K2InBiI6 (R-3)

K2InBiI6 was modelled from Cs2InBiI6 (R-3) by replacing Cs by K.

Method
Our DFT code relaxed the cell in r2SCAN, with our DFT code's soft PAW datasets, plane waves to 500 eV, Gaussian smearing of 0.02 eV. That geometry also served for the hybrid HSE06 (VASP). A copy was also relaxed with PBEsol (our DFT code).

Computing times, on virtual CPUs of a shared Intel Xeon server
Method | k-points | One run
r2SCAN (our DFT code) | 4×4×4 | 3.2 min on 2 CPUs
PBEsol (our DFT code) | 4×4×4 | 5.2 min on 1 CPU
mBJ (VASP) | 4×4×4 | not given
HSE06 (VASP) | 2×2×2 | not given
revM06 (VASP) | 2×2×2 | not given
One run is the wall time to compute the 10-atom cell from scratch, at fixed geometry with those k-points, plus any analysis of its bands, orbitals and charges, which differs between methods.

Spin-orbit coupling is left out of the properties listed below, though the crystal holds Bi and I. The formation energy's elemental references include the I2 molecule.

Structure
The crystal is trigonal (R-3). Its primitive cell in extended XYZ format, in Å:
10
Lattice="4.3772 2.5272 7.1712 -4.3772 2.5272 7.1712 0 -5.0544 7.1712" pbc="T T T"
In 0 0 10.757
I 2.809 0.555 8.979
I -2.809 -0.555 12.534
I -1.885 2.155 8.979
I 1.885 -2.155 12.534
I -0.923 -2.71 8.979
I 0.923 2.71 12.534
K 0 0 4.496
K 0 0 17.018
Bi 0 0 0

K has 6 I at 3.57 to 3.68 Å; In has 6 I at 3.37 Å; Bi has 6 I at 3.10 Å.

Stability
At 0 K, r2SCAN finds no imaginary vibration at the zone centre.

Properties
Property | Method and value
Band gap (eV) | r2SCAN gives 1.36, HSE06 gives 1.63, PBEsol gives 0.86
Formation energy (eV/atom) | r2SCAN gives −1.129, PBEsol gives −1.029
Volume per atom (Å³) | r2SCAN gives 47.60, PBEsol gives 45.43
Mean static permittivity | r2SCAN gives 18.9
Bulk modulus (GPa) | PBEsol gives 13
Harmonic-mean electron mass (m_e) | r2SCAN gives 0.309

In r2SCAN the gap is direct; the valence edge is mainly I p and In s. revM06 typically makes a semiconductor's gap 1.3 eV too wide. The hybrid revM06 in the program VASP disagrees on the band gap, giving 3.05 eV.